Relaxed structures: CaLaPt4In2

In CaLaPt4In2, one Pt atom in 16 (next to 3 Ca, 3 In, 1 La and 4 Pt) was replaced by Fe, Pd or Ag. All runs used one cell of 32 atoms, in which the atoms and the lattice relaxed.

CaLaPt4In2 (P-6m2), relaxed in r2SCAN (our DFT code):
{"group": "P-6m2", "cell": {"a": 4.604, "c": 9.22}, "sites": [["Ca", "1a", 0, 0, 0], ["In", "2i", "2/3", "1/3", 0.2364], ["La", "1d", "1/3", "2/3", 0.5], ["Pt", "2g", 0, 0, 0.3303], ["Pt", "2h", "1/3", "2/3", 0.1619]]}

CaLaPt4In2 (P-6m2), relaxed in PBEsol (our DFT code):
{"group": "P-6m2", "cell": {"a": 4.584, "c": 9.053}, "sites": [["Ca", "1a", 0, 0, 0], ["In", "2i", "2/3", "1/3", 0.2369], ["La", "1d", "1/3", "2/3", 0.5], ["Pt", "2g", 0, 0, 0.3325], ["Pt", "2h", "1/3", "2/3", 0.1621]]}

CaLaPt4In2 (P-6m2), relaxed in vdW-DF3-opt2 (Quantum ESPRESSO):
{"group": "P-6m2", "cell": {"a": 4.61, "c": 9.134}, "sites": [["Ca", "1a", 0, 0, 0], ["In", "2i", "2/3", "1/3", 0.2364], ["La", "1d", "1/3", "2/3", 0.5], ["Pt", "2g", 0, 0, 0.333], ["Pt", "2h", "1/3", "2/3", 0.1598]]}

CaLaPt4In2 (P-6m2), relaxed in r2SCAN+rVV10 (our DFT code):
{"group": "P-6m2", "cell": {"a": 4.586, "c": 9.152}, "sites": [["Ca", "1a", 0, 0, 0], ["In", "2i", "2/3", "1/3", 0.2362], ["La", "1d", "1/3", "2/3", 0.5], ["Pt", "2g", 0, 0, 0.3307], ["Pt", "2h", "1/3", "2/3", 0.1611]]}

CaLaPt4In2 (P-6m2), relaxed in HSE06 (our DFT code):
{"group": "P-6m2", "cell": {"a": 4.615, "c": 9.215}, "sites": [["Ca", "1a", 0, 0, 0], ["In", "2i", "2/3", "1/3", 0.2372], ["La", "1d", "1/3", "2/3", 0.5], ["Pt", "2g", 0, 0, 0.3289], ["Pt", "2h", "1/3", "2/3", 0.1669]]}

CaLaPt4In2 (P-6m2), relaxed in HSE12s (our DFT code):
{"group": "P-6m2", "cell": {"a": 4.61, "c": 9.244}, "sites": [["Ca", "1a", 0, 0, 0], ["In", "2i", "2/3", "1/3", 0.2375], ["La", "1d", "1/3", "2/3", 0.5], ["Pt", "2g", 0, 0, 0.3269], ["Pt", "2h", "1/3", "2/3", 0.168]]}

Fe substituting for Pt (next to 3 Ca, 3 In, 1 La and 4 Pt) in CaLaPt4In2 (P-6m2), 1 in 16, spin-polarized, relaxed in r2SCAN (our DFT code):
{"group": "P3m1", "cell": {"a": 9.221, "c": 9.214}, "sites": [["Ca", "1b", "1/3", "2/3", 0.0016], ["Ca", "3d", 0.3172, 0.1586, 0.0022], ["Fe", "1c", "2/3", "1/3", 0.8362], ["In", "1a", 0, 0, 0.2466], ["In", "1a", 0, 0, 0.754], ["In", "3d", 0.0015, 0.5007, 0.767], ["In", "3d", 0.5035, 0.007, 0.2316], ["La", "1c", "2/3", "1/3", 0.4929], ["La", "3d", 0.1688, 0.3376, 0.5014], ["Pt", "1b", "1/3", "2/3", 0.3283], ["Pt", "1b", "1/3", "2/3", 0.6757], ["Pt", "1c", "2/3", "1/3", 0.1215], ["Pt", "3d", 0.1662, 0.3325, 0.8343], ["Pt", "3d", 0.1672, 0.3344, 0.1694], ["Pt", "3d", 0.3347, 0.1673, 0.3297], ["Pt", "3d", 0.3447, 0.1723, 0.6788]]}

Fe substituting for Pt (next to 3 Ca, 3 In, 1 La and 4 Pt) in CaLaPt4In2 (P-6m2), 1 in 16, spin-polarized, relaxed in PBEsol (our DFT code):
{"group": "P3m1", "cell": {"a": 9.17, "c": 9.023}, "sites": [["Ca", "1c", "2/3", "1/3", 0.9978], ["Ca", "3d", 0.1741, 0.3481, 0.999], ["Fe", "1a", 0, 0, 0.1607], ["In", "1b", "1/3", "2/3", 0.248], ["In", "1b", "1/3", "2/3", 0.7527], ["In", "3d", 0.3266, 0.1633, 0.768], ["In", "3d", 0.3305, 0.1652, 0.2313], ["La", "1a", 0, 0, 0.5056], ["La", "3d", 0.5029, 0.0057, 0.4984], ["Pt", "1a", 0, 0, 0.8778], ["Pt", "1c", "2/3", "1/3", 0.324], ["Pt", "1c", "2/3", "1/3", 0.6695], ["Pt", "3d", 0, 0.5, 0.1638], ["Pt", "3d", 0.1625, 0.325, 0.3289], ["Pt", "3d", 0.1662, 0.3324, 0.6661], ["Pt", "3d", 0.5004, 0.0007, 0.8326]]}

Fe substituting for Pt (next to 3 Ca, 3 In, 1 La and 4 Pt) in CaLaPt4In2 (P-6m2), 1 in 16, spin-polarized, relaxed in r2SCAN+rVV10 (our DFT code):
{"group": "P3m1", "cell": {"a": 9.186, "c": 9.133}, "sites": [["Ca", "1b", "1/3", "2/3", 0.9984], ["Ca", "3d", 0.3479, 0.174, 0.9982], ["Fe", "1a", 0, 0, 0.1628], ["In", "1c", "2/3", "1/3", 0.2455], ["In", "1c", "2/3", "1/3", 0.7542], ["In", "3d", 0.1636, 0.3272, 0.7684], ["In", "3d", 0.1672, 0.3343, 0.2327], ["La", "1a", 0, 0, 0.5068], ["La", "3d", 0.0041, 0.502, 0.4986], ["Pt", "1a", 0, 0, 0.8753], ["Pt", "1b", "1/3", "2/3", 0.3247], ["Pt", "1b", "1/3", "2/3", 0.6712], ["Pt", "3d", 0.0008, 0.5004, 0.8332], ["Pt", "3d", 0.3231, 0.1616, 0.3234], ["Pt", "3d", 0.3322, 0.1661, 0.6694], ["Pt", "3d", 0.5003, 0.0007, 0.1633]]}

Fe substituting for Pt (next to 3 Ca, 3 In, 1 La and 4 Pt) in CaLaPt4In2 (P-6m2), 1 in 16, spin-polarized, relaxed in HSE06 (our DFT code) (doubtful):
{"group": "P3m1", "cell": {"a": 9.267, "c": 9.243}, "sites": [["Ca", "1b", "1/3", "2/3", 0.9997], ["Ca", "3d", 0.3118, 0.1559, 0.0047], ["Fe", "1c", "2/3", "1/3", 0.8369], ["In", "1a", 0, 0, 0.2517], ["In", "1a", 0, 0, 0.7534], ["In", "3d", 0.0071, 0.5036, 0.76], ["In", "3d", 0.5031, 0.0062, 0.2322], ["La", "1c", "2/3", "1/3", 0.4931], ["La", "3d", 0.1677, 0.3353, 0.4999], ["Pt", "1b", "1/3", "2/3", 0.3306], ["Pt", "1b", "1/3", "2/3", 0.668], ["Pt", "1c", "2/3", "1/3", 0.1293], ["Pt", "3d", 0.1661, 0.3321, 0.8251], ["Pt", "3d", 0.1676, 0.3353, 0.1767], ["Pt", "3d", 0.3362, 0.1681, 0.3246], ["Pt", "3d", 0.3478, 0.1739, 0.6893]]}

Fe substituting for Pt (next to 3 Ca, 3 In, 1 La and 4 Pt) in CaLaPt4In2 (P-6m2), 1 in 16, spin-polarized, relaxed in HSE12s (our DFT code) (doubtful):
{"group": "P3m1", "cell": {"a": 9.265, "c": 9.29}, "sites": [["Ca", "1c", "2/3", "1/3", 0.001], ["Ca", "3d", 0.1547, 0.3095, 0.9944], ["Fe", "1b", "1/3", "2/3", 0.1601], ["In", "1a", 0, 0, 0.2467], ["In", "1a", 0, 0, 0.747], ["In", "3d", 0.006, 0.503, 0.7675], ["In", "3d", 0.5045, 0.009, 0.2426], ["La", "1b", "1/3", "2/3", 0.5062], ["La", "3d", 0.3348, 0.1674, 0.5009], ["Pt", "1b", "1/3", "2/3", 0.8684], ["Pt", "1c", "2/3", "1/3", 0.3329], ["Pt", "1c", "2/3", "1/3", 0.6713], ["Pt", "3d", 0.1683, 0.3367, 0.6777], ["Pt", "3d", 0.1743, 0.3486, 0.3067], ["Pt", "3d", 0.3319, 0.166, 0.1773], ["Pt", "3d", 0.3353, 0.1676, 0.8218]]}

Pd substituting for Pt (next to 3 Ca, 3 In, 1 La and 4 Pt) in CaLaPt4In2 (P-6m2), 1 in 16, relaxed in r2SCAN (our DFT code):
{"group": "P3m1", "cell": {"a": 9.209, "c": 9.225}, "sites": [["Ca", "1c", "2/3", "1/3", 0.0005], ["Ca", "3d", 0.1657, 0.3313, 0.999], ["In", "1a", 0, 0, 0.2365], ["In", "1a", 0, 0, 0.7628], ["In", "3d", 0.0001, 0.5, 0.7643], ["In", "3d", 0.5, 0.0001, 0.2377], ["La", "1b", "1/3", "2/3", 0.5013], ["La", "3d", 0.3335, 0.1667, 0.5003], ["Pd", "1b", "1/3", "2/3", 0.1622], ["Pt", "1b", "1/3", "2/3", 0.8383], ["Pt", "1c", "2/3", "1/3", 0.3307], ["Pt", "1c", "2/3", "1/3", 0.67], ["Pt", "3d", 0.1667, 0.3334, 0.6695], ["Pt", "3d", 0.1674, 0.3348, 0.328], ["Pt", "3d", 0.3333, 0.1666, 0.8379], ["Pt", "3d", 0.3334, 0.1667, 0.1626]]}

Pd substituting for Pt (next to 3 Ca, 3 In, 1 La and 4 Pt) in CaLaPt4In2 (P-6m2), 1 in 16, relaxed in PBEsol (our DFT code):
{"group": "P3m1", "cell": {"a": 9.169, "c": 9.058}, "sites": [["Ca", "1b", "1/3", "2/3", 0.0003], ["Ca", "3d", 0.3346, 0.1673, 0.9992], ["In", "1c", "2/3", "1/3", 0.2369], ["In", "1c", "2/3", "1/3", 0.7623], ["In", "3d", 0.1666, 0.3332, 0.238], ["In", "3d", 0.1667, 0.3334, 0.7637], ["La", "1a", 0, 0, 0.501], ["La", "3d", 0.0001, 0.5, 0.5002], ["Pd", "1a", 0, 0, 0.1633], ["Pt", "1a", 0, 0, 0.8373], ["Pt", "1b", "1/3", "2/3", 0.3325], ["Pt", "1b", "1/3", "2/3", 0.6675], ["Pt", "3d", 0.0001, 0.5, 0.1622], ["Pt", "3d", 0.3324, 0.1662, 0.3309], ["Pt", "3d", 0.3332, 0.1666, 0.6673], ["Pt", "3d", 0.5001, 0.0001, 0.8381]]}

Pd substituting for Pt (next to 3 Ca, 3 In, 1 La and 4 Pt) in CaLaPt4In2 (P-6m2), 1 in 16, relaxed in r2SCAN+rVV10 (our DFT code):
{"group": "P3m1", "cell": {"a": 9.174, "c": 9.153}, "sites": [["Ca", "1b", "1/3", "2/3", 0.9996], ["Ca", "3d", 0.3314, 0.1657, 0.0008], ["In", "1a", 0, 0, 0.2372], ["In", "1a", 0, 0, 0.7634], ["In", "3d", 0.5001, 0.0002, 0.2354], ["In", "3d", 0.5001, 0.0002, 0.7628], ["La", "1c", "2/3", "1/3", 0.4989], ["La", "3d", 0.1669, 0.3337, 0.4997], ["Pd", "1c", "2/3", "1/3", 0.8389], ["Pt", "1b", "1/3", "2/3", 0.3299], ["Pt", "1b", "1/3", "2/3", 0.6696], ["Pt", "1c", "2/3", "1/3", 0.1607], ["Pt", "3d", 0.1666, 0.3333, 0.1613], ["Pt", "3d", 0.1667, 0.3335, 0.8384], ["Pt", "3d", 0.3334, 0.1667, 0.3308], ["Pt", "3d", 0.3345, 0.1673, 0.6713]]}

Pd substituting for Pt (next to 3 Ca, 3 In, 1 La and 4 Pt) in CaLaPt4In2 (P-6m2), 1 in 16, relaxed in HSE06 (our DFT code):
{"group": "P3m1", "cell": {"a": 9.231, "c": 9.229}, "sites": [["Ca", "1a", 0, 0, 0.9992], ["Ca", "3d", 0.0027, 0.5013, 0.0011], ["In", "1b", "1/3", "2/3", 0.2384], ["In", "1b", "1/3", "2/3", 0.7627], ["In", "3d", 0.3334, 0.1667, 0.2365], ["In", "3d", 0.3334, 0.1667, 0.761], ["La", "1c", "2/3", "1/3", 0.4994], ["La", "3d", 0.1666, 0.3331, 0.4995], ["Pd", "1c", "2/3", "1/3", 0.8354], ["Pt", "1a", 0, 0, 0.3282], ["Pt", "1a", 0, 0, 0.6704], ["Pt", "1c", "2/3", "1/3", 0.1679], ["Pt", "3d", 0.1666, 0.3333, 0.8318], ["Pt", "3d", 0.1667, 0.3334, 0.1674], ["Pt", "3d", 0.5001, 0.0002, 0.329], ["Pt", "3d", 0.5005, 0.0011, 0.6732]]}

Pd substituting for Pt (next to 3 Ca, 3 In, 1 La and 4 Pt) in CaLaPt4In2 (P-6m2), 1 in 16, relaxed in HSE12s (our DFT code):
{"group": "P3m1", "cell": {"a": 9.221, "c": 9.261}, "sites": [["Ca", "1b", "1/3", "2/3", 0.9991], ["Ca", "3d", 0.3304, 0.1652, 0.0011], ["In", "1a", 0, 0, 0.2388], ["In", "1a", 0, 0, 0.7626], ["In", "3d", 0.5001, 0.0001, 0.7606], ["In", "3d", 0.5001, 0.0001, 0.2367], ["La", "1c", "2/3", "1/3", 0.4997], ["La", "3d", 0.1668, 0.3336, 0.4995], ["Pd", "1c", "2/3", "1/3", 0.8353], ["Pt", "1b", "1/3", "2/3", 0.3261], ["Pt", "1b", "1/3", "2/3", 0.6723], ["Pt", "1c", "2/3", "1/3", 0.1691], ["Pt", "3d", 0.1666, 0.3333, 0.1686], ["Pt", "3d", 0.1667, 0.3334, 0.8304], ["Pt", "3d", 0.3336, 0.1668, 0.327], ["Pt", "3d", 0.3344, 0.1672, 0.6752]]}

Ag substituting for Pt (next to 3 Ca, 3 In, 1 La and 4 Pt) in CaLaPt4In2 (P-6m2), 1 in 16, relaxed in r2SCAN (our DFT code):
{"group": "P3m1", "cell": {"a": 9.229, "c": 9.256}, "sites": [["Ag", "1c", "2/3", "1/3", 0.8526], ["Ca", "1a", 0, 0, 0.9976], ["Ca", "3d", 0.012, 0.506, 0.0035], ["In", "1b", "1/3", "2/3", 0.242], ["In", "1b", "1/3", "2/3", 0.7615], ["In", "3d", 0.3284, 0.1642, 0.7574], ["In", "3d", 0.3341, 0.1671, 0.2346], ["La", "1c", "2/3", "1/3", 0.4983], ["La", "3d", 0.167, 0.3341, 0.4984], ["Pt", "1a", 0, 0, 0.3288], ["Pt", "1a", 0, 0, 0.6634], ["Pt", "1c", "2/3", "1/3", 0.1605], ["Pt", "3d", 0.1664, 0.3329, 0.1644], ["Pt", "3d", 0.1667, 0.3334, 0.8339], ["Pt", "3d", 0.5008, 0.0016, 0.3297], ["Pt", "3d", 0.5022, 0.0043, 0.6766]]}

Ag substituting for Pt (next to 3 Ca, 3 In, 1 La and 4 Pt) in CaLaPt4In2 (P-6m2), 1 in 16, relaxed in PBEsol (our DFT code):
{"group": "P3m1", "cell": {"a": 9.19, "c": 9.07}, "sites": [["Ag", "1a", 0, 0, 0.1495], ["Ca", "1b", "1/3", "2/3", 0.0022], ["Ca", "3d", 0.3436, 0.1718, 0.9968], ["In", "1c", "2/3", "1/3", 0.2396], ["In", "1c", "2/3", "1/3", 0.7572], ["In", "3d", 0.1665, 0.333, 0.7649], ["In", "3d", 0.1686, 0.3373, 0.2427], ["La", "1a", 0, 0, 0.5018], ["La", "3d", 0.5002, 0.0004, 0.5014], ["Pt", "1a", 0, 0, 0.8372], ["Pt", "1b", "1/3", "2/3", 0.3369], ["Pt", "1b", "1/3", "2/3", 0.6693], ["Pt", "3d", 0.0001, 0.5001, 0.8368], ["Pt", "3d", 0.3302, 0.1651, 0.3279], ["Pt", "3d", 0.3319, 0.1659, 0.6672], ["Pt", "3d", 0.5001, 0.0001, 0.1646]]}

Ag substituting for Pt (next to 3 Ca, 3 In, 1 La and 4 Pt) in CaLaPt4In2 (P-6m2), 1 in 16, relaxed in vdW-DF3-opt2 (Quantum ESPRESSO):
{"group": "P3m1", "cell": {"a": 9.241, "c": 9.15}, "sites": [["Ag", "1a", 0, 0, 0.1492], ["Ca", "1b", "1/3", "2/3", 0.0018], ["Ca", "3d", 0.343, 0.1715, 0.9968], ["In", "1c", "2/3", "1/3", 0.239], ["In", "1c", "2/3", "1/3", 0.7581], ["In", "3d", 0.1666, 0.3331, 0.7651], ["In", "3d", 0.1689, 0.3377, 0.242], ["La", "1a", 0, 0, 0.5022], ["La", "3d", 0.5004, 0.0008, 0.5012], ["Pt", "1a", 0, 0, 0.8403], ["Pt", "1b", "1/3", "2/3", 0.3376], ["Pt", "1b", "1/3", "2/3", 0.668], ["Pt", "3d", 0.0001, 0.5001, 0.8395], ["Pt", "3d", 0.3299, 0.1649, 0.3286], ["Pt", "3d", 0.332, 0.166, 0.6665], ["Pt", "3d", 0.5, 0.0001, 0.1616]]}

Ag substituting for Pt (next to 3 Ca, 3 In, 1 La and 4 Pt) in CaLaPt4In2 (P-6m2), 1 in 16, relaxed in r2SCAN+rVV10 (our DFT code):
{"group": "P3m1", "cell": {"a": 9.193, "c": 9.177}, "sites": [["Ag", "1a", 0, 0, 0.1481], ["Ca", "1b", "1/3", "2/3", 0.0022], ["Ca", "3d", 0.3441, 0.1721, 0.9967], ["In", "1c", "2/3", "1/3", 0.2386], ["In", "1c", "2/3", "1/3", 0.7583], ["In", "3d", 0.1664, 0.3329, 0.7655], ["In", "3d", 0.169, 0.338, 0.2421], ["La", "1a", 0, 0, 0.5016], ["La", "3d", 0.5004, 0.0007, 0.5015], ["Pt", "1a", 0, 0, 0.8393], ["Pt", "1b", "1/3", "2/3", 0.3361], ["Pt", "1b", "1/3", "2/3", 0.6709], ["Pt", "3d", 0.0004, 0.5002, 0.8376], ["Pt", "3d", 0.3295, 0.1648, 0.3249], ["Pt", "3d", 0.3319, 0.166, 0.6695], ["Pt", "3d", 0.5, 0, 0.1639]]}

Ag substituting for Pt (next to 3 Ca, 3 In, 1 La and 4 Pt) in CaLaPt4In2 (P-6m2), 1 in 16, relaxed in HSE06 (our DFT code):
{"group": "P3m1", "cell": {"a": 9.255, "c": 9.259}, "sites": [["Ag", "1c", "2/3", "1/3", 0.8528], ["Ca", "1a", 0, 0, 0.9972], ["Ca", "3d", 0.0147, 0.5073, 0.0035], ["In", "1b", "1/3", "2/3", 0.2453], ["In", "1b", "1/3", "2/3", 0.7594], ["In", "3d", 0.3289, 0.1644, 0.7554], ["In", "3d", 0.3348, 0.1674, 0.2352], ["La", "1c", "2/3", "1/3", 0.4983], ["La", "3d", 0.1665, 0.3331, 0.4985], ["Pt", "1a", 0, 0, 0.3258], ["Pt", "1a", 0, 0, 0.6664], ["Pt", "1c", "2/3", "1/3", 0.1648], ["Pt", "3d", 0.1665, 0.333, 0.1709], ["Pt", "3d", 0.1668, 0.3335, 0.827], ["Pt", "3d", 0.5007, 0.0013, 0.3282], ["Pt", "3d", 0.5022, 0.0044, 0.6779]]}

Ag substituting for Pt (next to 3 Ca, 3 In, 1 La and 4 Pt) in CaLaPt4In2 (P-6m2), 1 in 16, relaxed in HSE12s (our DFT code):
{"group": "P3m1", "cell": {"a": 9.247, "c": 9.293}, "sites": [["Ag", "1a", 0, 0, 0.1463], ["Ca", "1c", "2/3", "1/3", 0.003], ["Ca", "3d", 0.1744, 0.3487, 0.9964], ["In", "1b", "1/3", "2/3", 0.2405], ["In", "1b", "1/3", "2/3", 0.7543], ["In", "3d", 0.3318, 0.1659, 0.7648], ["In", "3d", 0.3378, 0.1689, 0.2449], ["La", "1a", 0, 0, 0.5012], ["La", "3d", 0.5001, 0.0002, 0.5017], ["Pt", "1a", 0, 0, 0.8344], ["Pt", "1c", "2/3", "1/3", 0.3319], ["Pt", "1c", "2/3", "1/3", 0.6761], ["Pt", "3d", 0.0002, 0.5001, 0.1745], ["Pt", "3d", 0.1644, 0.3289, 0.3201], ["Pt", "3d", 0.1658, 0.3317, 0.6739], ["Pt", "3d", 0.5002, 0.0004, 0.8278]]}
